Relaxed structures: Mg3Zn2Sn

Films of Mg3Zn2Sn with (110) faces were cut to different thicknesses. Each has the bulk's composition, and bare surfaces. Indices refer to the conventional cell of the ordered crystal (P4/mmm). The in-plane lattice was held at the bulk's, and all atoms relaxed.

Mg3Zn2Sn (P4/mmm), relaxed in PBEsol:
{"group": "P4/mmm", "cell": {"a": 3.275, "c": 10.824}, "sites": [["Mg", "1a", 0, 0, 0], ["Mg", "2g", 0, 0, 0.2963], ["Sn", "1d", 0.5, 0.5, 0.5], ["Zn", "2h", 0.5, 0.5, 0.145]]}

The (110) surface of Mg3Zn2Sn (P4/mmm), 4.7 Å film, relaxed in r2SCAN:
12
Lattice="10.8999 0 0 0 4.6317 0 0 0 15.3401" pbc="T T F"
Mg 0 2.316 5.939
Sn 5.45 0 6.603
Mg 3.19 2.316 6.566
Mg 7.71 2.316 6.566
Zn 1.324 0 6.764
Zn 9.575 0 6.764
Zn 1.324 2.316 8.576
Zn 9.575 2.316 8.576
Sn 5.45 2.316 8.737
Mg 3.19 0 8.774
Mg 7.71 0 8.774
Mg 0 0 9.401

The (110) surface of Mg3Zn2Sn (P4/mmm), 4.7 Å film, relaxed in PBEsol:
12
Lattice="10.872 0 0 0 4.6217 0 0 0 15.3401" pbc="T T F"
Mg 0 2.311 5.919
Mg 3.191 2.311 6.544
Mg 7.681 2.311 6.544
Sn 5.436 0 6.607
Zn 1.326 0 6.785
Zn 9.546 0 6.785
Zn 1.326 2.311 8.555
Zn 9.546 2.311 8.555
Sn 5.436 2.311 8.733
Mg 3.191 0 8.796
Mg 7.681 0 8.796
Mg 0 0 9.421

The (110) surface of Mg3Zn2Sn (P4/mmm), 7.0 Å film, relaxed in r2SCAN:
18
Lattice="10.8999 0 0 0 4.6317 0 0 0 17.6802" pbc="T T F"
Mg 0 2.316 6.332
Sn 5.45 0 6.424
Zn 1.59 0 6.502
Zn 9.309 0 6.502
Mg 3.326 2.316 6.507
Mg 7.574 2.316 6.507
Mg 0 0 8.84
Mg 3.332 0 8.84
Mg 7.567 0 8.84
Zn 1.497 2.316 8.84
Sn 5.45 2.316 8.84
Zn 9.402 2.316 8.84
Zn 1.59 0 11.178
Zn 9.309 0 11.178
Mg 3.326 2.316 11.173
Mg 7.574 2.316 11.173
Sn 5.45 0 11.256
Mg 0 2.316 11.349

The (110) surface of Mg3Zn2Sn (P4/mmm), 7.0 Å film, relaxed in PBEsol:
18
Lattice="10.872 0 0 0 4.6217 0 0 0 17.6802" pbc="T T F"
Mg 0 2.311 6.326
Sn 5.436 0 6.449
Zn 1.587 0 6.513
Zn 9.285 0 6.513
Mg 3.314 2.311 6.499
Mg 7.558 2.311 6.499
Mg 0 0 8.84
Mg 3.313 0 8.84
Mg 7.559 0 8.84
Zn 1.5 2.311 8.84
Sn 5.436 2.311 8.84
Zn 9.372 2.311 8.84
Zn 1.587 0 11.167
Sn 5.436 0 11.231
Zn 9.285 0 11.167
Mg 3.314 2.311 11.181
Mg 7.558 2.311 11.181
Mg 0 2.311 11.354

The (110) surface of Mg3Zn2Sn (P4/mmm), 9.4 Å film, relaxed in r2SCAN:
24
Lattice="10.8999 0 0 0 4.6317 0 0 0 20.0203" pbc="T T F"
Mg 0 2.316 6.018
Mg 3.315 2.316 6.468
Mg 7.585 2.316 6.468
Sn 5.45 0 6.558
Zn 1.403 0 6.67
Zn 9.497 0 6.67
Zn 1.426 2.316 8.486
Zn 9.474 2.316 8.486
Sn 5.45 2.316 8.8
Mg 3.182 0 8.896
Mg 7.718 0 8.896
Mg 0 0 9.075
Mg 0 2.316 10.945
Mg 3.182 2.316 11.124
Mg 7.718 2.316 11.124
Sn 5.45 0 11.22
Zn 1.426 0 11.534
Zn 9.474 0 11.534
Zn 1.403 2.316 13.351
Zn 9.497 2.316 13.351
Sn 5.45 2.316 13.462
Mg 3.315 0 13.552
Mg 7.585 0 13.552
Mg 0 0 14.002

The (110) surface of Mg3Zn2Sn (P4/mmm), 9.4 Å film, relaxed in PBEsol:
24
Lattice="10.872 0 0 0 4.6217 0 0 0 20.0203" pbc="T T F"
Mg 0 2.311 6.029
Mg 3.298 2.311 6.456
Mg 7.574 2.311 6.456
Sn 5.436 0 6.598
Zn 1.409 0 6.674
Zn 9.463 0 6.674
Zn 1.437 2.311 8.505
Zn 9.435 2.311 8.505
Sn 5.436 2.311 8.808
Mg 3.178 0 8.903
Mg 7.694 0 8.903
Mg 0 0 9.067
Mg 0 2.311 10.953
Mg 3.178 2.311 11.117
Mg 7.694 2.311 11.117
Sn 5.436 0 11.213
Zn 1.437 0 11.516
Zn 9.435 0 11.516
Zn 1.409 2.311 13.346
Zn 9.463 2.311 13.346
Sn 5.436 2.311 13.423
Mg 3.298 0 13.564
Mg 7.574 0 13.564
Mg 0 0 13.991

The (110) surface of Mg3Zn2Sn (P4/mmm), 11.7 Å film, relaxed in r2SCAN:
30
Lattice="10.8999 0 0 0 4.6317 0 0 0 22.3604" pbc="T T F"
Mg 0 2.316 6.345
Sn 5.45 0 6.381
Mg 3.341 2.316 6.463
Mg 7.559 2.316 6.463
Zn 1.572 0 6.621
Zn 9.328 0 6.621
Mg 3.348 0 8.811
Mg 7.552 0 8.811
Zn 1.568 2.316 8.761
Sn 5.45 2.316 8.802
Zn 9.332 2.316 8.761
Mg 0 0 8.929
Zn 1.675 0 11.18
Sn 5.45 0 11.18
Zn 9.225 0 11.18
Mg 0 2.316 11.18
Mg 3.298 2.316 11.18
Mg 7.602 2.316 11.18
Mg 0 0 13.432
Mg 3.348 0 13.549
Mg 7.552 0 13.549
Zn 1.568 2.316 13.599
Sn 5.45 2.316 13.558
Zn 9.332 2.316 13.599
Zn 1.572 0 15.739
Zn 9.328 0 15.739
Mg 3.341 2.316 15.897
Mg 7.559 2.316 15.897
Sn 5.45 0 15.979
Mg 0 2.316 16.015

The (110) surface of Mg3Zn2Sn (P4/mmm), 11.7 Å film, relaxed in PBEsol:
30
Lattice="10.872 0 0 0 4.6217 0 0 0 22.3604" pbc="T T F"
Mg 0 2.311 6.336
Sn 5.436 0 6.436
Mg 3.341 2.311 6.459
Mg 7.531 2.311 6.459
Zn 1.573 0 6.639
Zn 9.299 0 6.639
Zn 1.57 2.311 8.75
Zn 9.301 2.311 8.75
Mg 3.34 0 8.826
Mg 7.532 0 8.826
Sn 5.436 2.311 8.83
Mg 0 0 8.937
Zn 1.674 0 11.18
Sn 5.436 0 11.18
Zn 9.198 0 11.18
Mg 0 2.311 11.18
Mg 3.283 2.311 11.18
Mg 7.589 2.311 11.18
Mg 0 0 13.424
Mg 3.34 0 13.534
Mg 7.532 0 13.534
Sn 5.436 2.311 13.531
Zn 1.57 2.311 13.611
Zn 9.301 2.311 13.611
Zn 1.573 0 15.722
Zn 9.299 0 15.722
Sn 5.436 0 15.924
Mg 3.341 2.311 15.901
Mg 7.531 2.311 15.901
Mg 0 2.311 16.025
